Relaxed structures: MnB2

Shear strain was applied to MnB2 between [1-100] and [0001]. The strain is the decrease of the right angle between them, in hundredths of a radian. Only the atoms relaxed in the strained cells.

MnB2 (P6/mmm), spin-polarized, relaxed in r2SCAN:
{"group": "P6/mmm", "cell": {"a": 3.005, "c": 3.02}, "sites": [["B", "2d", "1/3", "2/3", 0.5], ["Mn", "1a", 0, 0, 0]]}

MnB2 (P6/mmm), +1.12% shear strain between [1-100] and [0001], spin-polarized, relaxed in r2SCAN:
{"group": "C2/m", "cell": {"a": 5.205, "b": 3.005, "c": 3.02, "beta": 90.64}, "sites": [["B", "4i", 0.1667, 0.5, 0.5], ["Mn", "2a", 0, 0, 0]]}

MnB2 (P6/mmm), +1.12% shear strain between [1-100] and [0001], spin-polarized, relaxed in PBEsol:
{"group": "C2/m", "cell": {"a": 5.171, "b": 2.985, "c": 2.88, "beta": 90.64}, "sites": [["B", "4i", 0.1667, 0.5, 0.5], ["Mn", "2a", 0, 0, 0]]}

MnB2 (P6/mmm), +2.25% shear strain between [1-100] and [0001], spin-polarized, relaxed in r2SCAN:
{"group": "C2/m", "cell": {"a": 5.206, "b": 3.005, "c": 3.02, "beta": 91.29}, "sites": [["B", "4i", 0.1666, 0.5, 0.5], ["Mn", "2a", 0, 0, 0]]}

MnB2 (P6/mmm), +2.25% shear strain between [1-100] and [0001], spin-polarized, relaxed in PBEsol:
{"group": "C2/m", "cell": {"a": 5.171, "b": 2.985, "c": 2.88, "beta": 91.29}, "sites": [["B", "4i", 0.1666, 0.5, 0.5], ["Mn", "2a", 0, 0, 0]]}

MnB2 (P6/mmm), +3.38% shear strain between [1-100] and [0001], spin-polarized, relaxed in r2SCAN:
{"group": "C2/m", "cell": {"a": 5.206, "b": 3.005, "c": 3.021, "beta": 91.94}, "sites": [["B", "4i", 0.1666, 0.5, 0.5], ["Mn", "2a", 0, 0, 0]]}

MnB2 (P6/mmm), +3.38% shear strain between [1-100] and [0001], spin-polarized, relaxed in PBEsol:
{"group": "C2/m", "cell": {"a": 5.171, "b": 2.985, "c": 2.88, "beta": 91.94}, "sites": [["B", "4i", 0.1666, 0.5, 0.5], ["Mn", "2a", 0, 0, 0]]}
